Trigonal B4NAsSb2 from first principles

B4NAsSb2 was modelled from Ga4NAsSb2 (R3m; itself made from GaAs by substitution) by replacing Ga by B.

How was it computed?
LDA: plane-wave DFT (VASP), gave the structure
MACE-MPA-0: machine-learned potential, relaxed for itself

Computing times, on virtual CPUs of a shared server
Method | k-points | One run
LDA (VASP) | 12×12×12 | 4.1 min on 1 CPU
r2SCAN (VASP) | 12×12×12 | 7.7 min on 2 CPUs
MACE-MPA-0 | n/a | under 1 s on 1 CPU
One run is the wall time to compute the 8-atom cell from scratch, at fixed geometry with those k-points, plus any analysis of its bands, orbitals and charges, which differs between methods.

A machine-learned potential finds that this structure, once disturbed, distorts and gains at least 332 meV per atom. The density of states is a broadened average over interpolated bands, and can be 20% or more from the value at the Fermi level itself.

Where are the atoms?
The crystal is trigonal (R3m). Its primitive cell in extended XYZ format, in Å:
8
Lattice="1.7015 2.9471 0 -1.7015 2.9471 0 0 -1.9647 11.0213" pbc="T T T"
N 0 3.929 0.803
B 0 0 0.322
B 0 0 8.239
B 0 1.965 5.539
B 0 3.929 2.315
As 0 0 6.21
Sb 0 3.929 9.11
Sb 0 1.965 3.283

What is known of its stability?
At 0 K, MACE-MPA-0 finds it unstable, with imaginary vibration at the zone centre (down to 336i cm⁻¹). In LDA it is unstable against its elements.

What does the calculation predict?
Property | LDA | MACE-MPA-0
Formation energy (eV/atom) | 0.492 | 0.501
Volume per atom (Å³) | 13.82 | 14.43
Density of states at E_F (states/eV per atom) | 0.10 | n/a

It has no band gap in LDA.